Computed properties of InGa3Al2Sb6 (Pmm2)

InGa3Al2Sb6 was modelled from InGa3Al2P6 (Pmm2; itself made from GaAlP2 by substitution) by replacing P by Sb.

How was it computed?
We optimised the atoms and lattice with plane-wave r2SCAN in our DFT code, keeping the symmetry. We then ran the hybrid HSE06 (our DFT code) on the result.

Computing times, on virtual CPUs of a shared AMD EPYC server
Method | k-points | One run
r2SCAN (our DFT code) | 6×2×5 | 2.3 min on 1 CPU
r2SCAN+D4+SOC (our DFT code) | 6×2×5 | 90 s on 4 CPUs
TASK (VASP) | 6×2×5 | not given
HSE06 (our DFT code) | 4×1×3 | 87 s on 1 CPU
DD-r2SCANH (our DFT code) | 4×1×3 | 58 s on 2 CPUs
One run is the wall time to compute the 12-atom cell from scratch, at fixed geometry with those k-points, plus any analysis of its bands, orbitals and charges, which differs between methods. One run of DD-r2SCANH (our DFT code) leaves out the run for its permittivity.

Spin-orbit coupling is left out of the properties listed below, though the crystal holds Sb. For the thermal conductivity, force constants were fitted to randomly displaced supercells, with k-meshes of their own, for the phonons' Boltzmann equation with three-phonon, four-phonon and isotope scattering. The crystal is perfect, ordered and at its 0 K volume, and conduction and scattering by electrons are left out. With r2SCAN or PBEsol, half of about 90 measured crystals came within a fifth and nine in ten within a factor of 2, not counting the softest and most anharmonic, for which no value is given. A random alloy can conduct several times less than an ordered one, and tens of times less if its masses differ widely. A learned potential lacks long-range dipole forces, and is typically 10 to 25% from DFT.

Where are the atoms?
The crystal is orthorhombic (Pmm2). Its primitive cell in extended XYZ format, in Å:
12
Lattice="4.398 0 0 0 13.2019 0 0 0 6.2113" pbc="T T T"
Al 2.199 11.05 3.109
Al 2.199 2.152 3.109
Sb 0 11.028 1.573
Sb 2.199 8.916 4.702
Sb 0 2.174 1.573
Sb 2.199 0 4.691
Sb 0 6.601 1.386
Sb 2.199 4.286 4.702
Ga 0 8.869 6.206
Ga 0 0 0.011
Ga 0 4.333 6.206
In 2.199 6.601 3.104

What does the calculation predict?
Method | Band gap (eV) | Formation energy (eV/atom) | Volume per atom (Å³) | Mean lattice thermal conductivity at 300 K (W/(m K))
r2SCAN | 0.54 | −0.235 | 30.05 | 18.6
HSE06 | 0.88 | n/a | n/a | n/a

In r2SCAN the valence edge is mainly Sb p; the conduction edge is mainly Ga s and Sb s. The machine-learned potential PET-OMAD-S+D3(BJ) disagrees on the mean lattice thermal conductivity at 300 K, giving 10.2 W/(m K). Local-orbital WC in the program GPAW disagrees on the band gap, giving 0.14 eV.

What is known of its stability?
At 0 K, r2SCAN finds no imaginary vibration at the zone centre.